Relaxed structures: CuIn2

Hydrostatic pressure was applied to CuIn2. The atoms and the lattice relaxed at each pressure.

CuIn2 (P-3m1), unstable to distortion according to a learned potential, relaxed in PBEsol (our DFT code):
{"group": "P-3m1", "cell": {"a": 3.322, "c": 6.295}, "sites": [["Cu", "1a", 0, 0, 0], ["In", "2d", "1/3", "2/3", 0.7006]]}

CuIn2 (P-3m1), unstable to distortion according to a learned potential, relaxed in RPBE (GPAW):
{"group": "P-3m1", "cell": {"a": 3.437, "c": 6.5}, "sites": [["Cu", "1a", 0, 0, 0], ["In", "2d", "1/3", "2/3", 0.2994]]}

CuIn2 (P-3m1), unstable to distortion according to a learned potential, relaxed in r2SCAN (our DFT code):
{"group": "P-3m1", "cell": {"a": 3.355, "c": 6.325}, "sites": [["Cu", "1a", 0, 0, 0], ["In", "2d", "1/3", "2/3", 0.7012]]}

CuIn2 (P-3m1), unstable to distortion according to a learned potential, relaxed in PBE+D3(BJ) (CP2K):
{"group": "P-3m1", "cell": {"a": 3.348, "c": 6.343}, "sites": [["Cu", "1a", 0, 0, 0], ["In", "2d", "1/3", "2/3", 0.3001]]}

CuIn2 (P-3m1), at 1 GPa, relaxed in PBEsol (our DFT code):
{"group": "P-3m1", "cell": {"a": 3.299, "c": 6.283}, "sites": [["Cu", "1a", 0, 0, 0], ["In", "2d", "1/3", "2/3", 0.3002]]}

CuIn2 (P-3m1), at 1 GPa, relaxed in RPBE (GPAW):
{"group": "P-3m1", "cell": {"a": 3.407, "c": 6.475}, "sites": [["Cu", "1a", 0, 0, 0], ["In", "2d", "1/3", "2/3", 0.6997]]}

CuIn2 (P-3m1), at 1 GPa, relaxed in PBE+D3(BJ) (CP2K):
{"group": "P-3m1", "cell": {"a": 3.325, "c": 6.329}, "sites": [["Cu", "1a", 0, 0, 0], ["In", "2d", "1/3", "2/3", 0.3009]]}

CuIn2 (P-3m1), at 2 GPa, relaxed in PBEsol (our DFT code):
{"group": "P-3m1", "cell": {"a": 3.274, "c": 6.282}, "sites": [["Cu", "1a", 0, 0, 0], ["In", "2d", "1/3", "2/3", 0.6991]]}

CuIn2 (P-3m1), at 2 GPa, relaxed in RPBE (GPAW):
{"group": "P-3m1", "cell": {"a": 3.379, "c": 6.457}, "sites": [["Cu", "1a", 0, 0, 0], ["In", "2d", "1/3", "2/3", 0.6989]]}

CuIn2 (P-3m1), at 2 GPa, relaxed in PBE+D3(BJ) (CP2K):
{"group": "P-3m1", "cell": {"a": 3.298, "c": 6.329}, "sites": [["Cu", "1a", 0, 0, 0], ["In", "2d", "1/3", "2/3", 0.3017]]}

CuIn2 (P-3m1), at 4 GPa, relaxed in PBEsol (our DFT code):
{"group": "P-3m1", "cell": {"a": 3.235, "c": 6.269}, "sites": [["Cu", "1a", 0, 0, 0], ["In", "2d", "1/3", "2/3", 0.3021]]}

CuIn2 (P-3m1), at 4 GPa, relaxed in RPBE (GPAW):
{"group": "P-3m1", "cell": {"a": 3.328, "c": 6.434}, "sites": [["Cu", "1a", 0, 0, 0], ["In", "2d", "1/3", "2/3", 0.6974]]}

CuIn2 (P-3m1), at 4 GPa, relaxed in r2SCAN (our DFT code):
{"group": "P-3m1", "cell": {"a": 3.264, "c": 6.3}, "sites": [["Cu", "1a", 0, 0, 0], ["In", "2d", "1/3", "2/3", 0.3015]]}

CuIn2 (P-3m1), at 4 GPa, relaxed in PBE+D3(BJ) (CP2K):
{"group": "P-3m1", "cell": {"a": 3.257, "c": 6.315}, "sites": [["Cu", "1a", 0, 0, 0], ["In", "2d", "1/3", "2/3", 0.3028]]}
